Computed properties of Cs3K3Br2ClI3 (Cm)

Cs3K3Br2ClI3 was built from CsKBrI (R3m) by replacing 33.3% of the Br by Cl in an ordered pattern.

The geometry is from r2SCAN (our DFT code, 500 eV cutoff) under symmetry constraints. Single-point runs followed with the hybrid HSE06 (our DFT code). Values from PBEsol (our DFT code) follow a separate relaxation.

Computing times, on virtual CPUs of a shared AMD EPYC server
Method | k-points | One run
r2SCAN (our DFT code) | 4×4×3 | 3 min on 1 CPU
PBEsol (our DFT code) | 4×4×3 | 90 s on 1 CPU
r2SCAN+D4 (VASP) | 4×4×3 | not given
HISS (our DFT code) | 2×2×2 | 52 s on 2 CPUs
HSE06 (our DFT code) | 2×2×2 | 42 s on 2 CPUs
One run is the wall time to compute the 12-atom cell from scratch, at fixed geometry with those k-points, plus any analysis of its bands, orbitals and charges, which differs between methods.

Spin-orbit coupling is left out of the properties listed below, though the crystal holds I. The formation energy's elemental references include the Br2 molecule and the I2 molecule.

data_Cs3K3Br2ClI3
_symmetry_space_group_name_H-M 'Cm'
_symmetry_Int_Tables_number 8
_cell_length_a 8.688
_cell_length_b 15.045
_cell_length_c 8.849
_cell_angle_alpha 90
_cell_angle_beta 109.11
_cell_angle_gamma 90
loop_
_atom_site_label
_atom_site_fract_x
_atom_site_fract_y
_atom_site_fract_z
K1 0.0167 0.1626 0.5378
K2 0.5039 0 0.5362
Cl1 0.2472 0 0.7418
Br1 0.2472 0.3338 0.7416
I1 0.2647 0.1692 0.2942
I2 0.7648 0 0.2939
Cs1 0.0068 0 0.9972
Cs2 0.4946 0.1629 0.9954

Property | Method and value
Band gap (eV) | r2SCAN gives 4.38, HSE06 gives 4.82, PBEsol gives 3.82
Formation energy (eV/atom) | r2SCAN gives −1.984, PBEsol gives −1.779
Volume per atom (Å³) | r2SCAN gives 45.54, PBEsol gives 43.62
Mean static permittivity | r2SCAN gives 5.3, PBEsol gives 5.8
Bulk modulus (GPa) | PBEsol gives 12
Harmonic-mean electron mass (m_e) | r2SCAN gives 0.383, PBEsol gives 0.355

In r2SCAN the gap is direct in this ordered cell; the valence edge is mainly I p. Local-orbital LDA in the program SIESTA disagrees on the volume per atom, giving 39.51 Å³.

At 0 K, r2SCAN finds no imaginary vibration at the zone centre.